Relaxed structures: TaSe2

In TaSe2, every Ta atom was replaced by V or Nb. Each began in the structure of TaSe2, and the atoms and the lattice relaxed within its symmetry.

VSe2 (R-3m), spin-polarized, relaxed in PBE+D3(BJ) (VASP):
{"group": "R-3m", "cell": {"a": 3.281, "c": 18.545}, "sites": [["Se", "6c", 0, 0, 0.2478], ["V", "3a", 0, 0, 0]]}

NbSe2 (R-3m), relaxed in PBE+D3(BJ) (VASP):
{"group": "R-3m", "cell": {"a": 3.415, "c": 18.979}, "sites": [["Nb", "3a", 0, 0, 0], ["Se", "6c", 0, 0, 0.2443]]}

VSe2 (R-3m), held on the lattice of TaSe2, spin-polarized, relaxed in PBE+D3(BJ) (VASP):
{"group": "R-3m", "cell": {"a": 3.432, "c": 18.957}, "sites": [["Se", "6c", 0, 0, 0.2522], ["V", "3a", 0, 0, 0]]}
